Y3BiS4Se2 (Pm)

Y3BiS4Se2 was built from Bi2S2Se (R-3m) by replacing 75% of the Bi by Y in an ordered pattern.

Method
Our DFT code relaxed the cell in r2SCAN+D3(BJ), with our DFT code's soft PAW datasets, plane waves to 500 eV, Gaussian smearing of 0.02 eV. A copy was also relaxed with the hybrid HSE06+D3(BJ) (our DFT code) and rVV10 (our DFT code).

Computing times, on virtual CPUs of a shared AMD EPYC server
Method | k-points | One run
r2SCAN+D3(BJ) (our DFT code) | 6×4×3 | 78 s on 1 CPU
rVV10 (our DFT code) | 6×4×3 | 55 s on 1 CPU
GLLB-SC (GPAW) | 6×4×3 | not given
MGGAC (VASP) | 6×4×3 | not given
HISS+SOC (our DFT code) | 4×2×2 | 3.5 min on 4 CPUs
HSE06+D3(BJ) (our DFT code) | 4×2×2 | 73 s on 1 CPU
One run is the wall time to compute the 10-atom cell from scratch, at fixed geometry with those k-points, plus any analysis of its bands, orbitals and charges, which differs between methods. Semilocal runs correct the energies, forces and stresses of HSE06+D3(BJ) (our DFT code) for a coarse k-mesh, and a single run's time leaves them out.

Spin-orbit coupling is left out of the properties listed below, though the crystal holds Bi. The formation energy's elemental references include the S8 molecule. HSE06+D3(BJ) (our DFT code): In tests on layered crystals, this functional made a layer's own lattice about 1% too small, and put the layers about 3% too close. The HSE06+D3(BJ) k-mesh is coarse, which can put its gap about 0.05 eV off.

Structure
The crystal is monoclinic, Pm (No. 6), with a = 7.046 Å, b = 4.051 Å, c = 9.621 Å, β = 104.3°. Its sites are S 1a (0.785, 0, 0.337), 1b (0.275, 1/2, 0.346), 1a (0.220, 0, 0.667), 1b (0.725, 1/2, 0.666); Se 1a (0.993, 0, 0.997), 1b (0.505, 1/2, 0.993); Y 1b (0.099, 1/2, 0.796), 1a (0.597, 0, 0.791), 1b (0.895, 1/2, 0.194); Bi 1a (0.407, 0, 0.213).

Properties
Band gap (eV): r2SCAN+D3(BJ) gives 2.23, HSE06+D3(BJ) gives 2.53, rVV10 gives 1.82
Formation energy (eV/atom): r2SCAN+D3(BJ) gives −1.859, HSE06+D3(BJ) gives −1.859, rVV10 gives −1.657
Volume per atom (Å³): r2SCAN+D3(BJ) gives 26.61, HSE06+D3(BJ) gives 25.31, rVV10 gives 27.15
Bulk modulus (GPa): HSE06+D3(BJ) gives 42, rVV10 gives 35

In r2SCAN+D3(BJ) the gap is indirect; the valence edge is mainly S p; the conduction edge is mainly Bi p and Y d. GLLB-SC in the program GPAW disagrees on the band gap, giving 3.32 eV.

Stability
At 0 K, r2SCAN+D3(BJ) finds no imaginary vibration at the zone centre.